Computed properties of CuAsO2 (P-1)

The starting structure is a calculated one from the Alexandria database (agm002169476).

How was it computed?
Our DFT code relaxed the cell in rVV10, with our DFT code's soft PAW datasets, plane waves to 420 eV, Gaussian smearing of 0.02 eV. That geometry also served for the hybrid HSE06+D3(BJ) (our DFT code) and local-orbital LDA+U (SIESTA; U = 5 eV on Cu 3d).

Computing times, on virtual CPUs of a shared AMD EPYC server
Method | k-points | One run
rVV10 (our DFT code) | 6×5×5 | 38 s on 1 CPU
LDA+U (SIESTA) | 6×5×5 | not given
r2SCAN+D3(BJ) (our DFT code) | 6×5×5 | 36 s on 1 CPU
MS1 (VASP) | 6×5×5 | not given
sX-LDA (VASP) | 4×3×3 | not given
HSE06+D3(BJ) (our DFT code) | 4×3×3 | 60 s on 1 CPU
One run is the wall time to compute the 8-atom cell from scratch, at fixed geometry with those k-points, plus any analysis of its bands, orbitals and charges, which differs between methods. Semilocal runs correct the energies, forces and stresses of sX-LDA (VASP) and HSE06+D3(BJ) (our DFT code) for a coarse k-mesh, and a single run's time leaves them out.

The HSE06+D3(BJ) k-mesh is coarse, which can put its gap about 0.05 eV off. The geometry comes from the rVV10 functional, which tends to make lattice constants too large, by up to about 3%.

Where are the atoms?
The crystal is triclinic (P-1). Its primitive cell in POSCAR format:
CuAsO2
1.0
4.532 0.3254 -0.0215
0.8466 5.2372 0.1566
1.807 2.1815 5.0794
O Cu As
4 2 2
Direct
0.2562 0.8901 0.6571
0.7438 0.1099 0.3429
0.4063 0.319 0.7348
0.5937 0.681 0.2652
0.0672 0.2231 0.0344
0.9328 0.7769 0.9656
0.3664 0.3103 0.4297
0.6336 0.6897 0.5703

What does the calculation predict?
Property | rVV10 | HSE06+D3(BJ) | LDA+U
Band gap (eV) | 1.28 | 2.43 | 1.53
Formation energy (eV/atom) | −0.921 | n/a | n/a
Volume per atom (Å³) | 14.73 | n/a | n/a
Bulk modulus (GPa) | 38 | n/a | n/a
Harmonic-mean electron mass (m_e) | 0.879 | 0.909 | 0.846

In rVV10 the gap is indirect; the valence edge is mainly Cu d. r2SCAN+D3(BJ) in our DFT code disagrees on the volume per atom, giving 13.69 Å³. The machine-learned potential MACE-MPA-0+D3(BJ) has no result, as it relaxes the crystal to another structure.

What is known of its stability?
At 0 K, rVV10 finds no imaginary vibration at the zone centre.